Relaxed structures: VC

In VC, one C atom in 16 was replaced by B, N or P. All runs used one cell of 32 atoms, in which the atoms and the lattice relaxed.

B substituting for C in VC (Fm-3m), 1 in 16, relaxed in r2SCAN (VASP):
{"group": "Im-3m", "cell": {"a": 8.311}, "sites": [["B", "2a", 0, 0, 0], ["C", "6b", 0, 0, 0.5], ["C", "24h", 0, 0.2497, 0.2497], ["V", "8c", 0.25, 0.25, 0.25], ["V", "12d", 0, 0.25, 0.5], ["V", "12e", 0, 0, 0.255]]}

B substituting for C in VC (Fm-3m), 1 in 16, relaxed in LDA (VASP):
{"group": "Im-3m", "cell": {"a": 8.2}, "sites": [["B", "2a", 0, 0, 0], ["C", "6b", 0, 0, 0.5], ["C", "24h", 0, 0.2497, 0.2497], ["V", "8c", 0.25, 0.25, 0.25], ["V", "12d", 0, 0.25, 0.5], ["V", "12e", 0, 0, 0.2558]]}

N substituting for C in VC (Fm-3m), 1 in 16, relaxed in LDA (VASP):
{"group": "Im-3m", "cell": {"a": 8.182}, "sites": [["C", "6b", 0, 0, 0.5], ["C", "24h", 0, 0.2497, 0.2497], ["N", "2a", 0, 0, 0], ["V", "8c", 0.25, 0.25, 0.25], ["V", "12d", 0, 0.25, 0.5], ["V", "12e", 0, 0, 0.2554]]}

P substituting for C in VC (Fm-3m), 1 in 16, relaxed in LDA (VASP):
{"group": "Im-3m", "cell": {"a": 8.278}, "sites": [["C", "6b", 0, 0, 0.5], ["C", "24h", 0, 0.2497, 0.2497], ["P", "2a", 0, 0, 0], ["V", "8c", 0.25, 0.25, 0.25], ["V", "12d", 0, 0.25, 0.5], ["V", "12e", 0, 0, 0.2716]]}
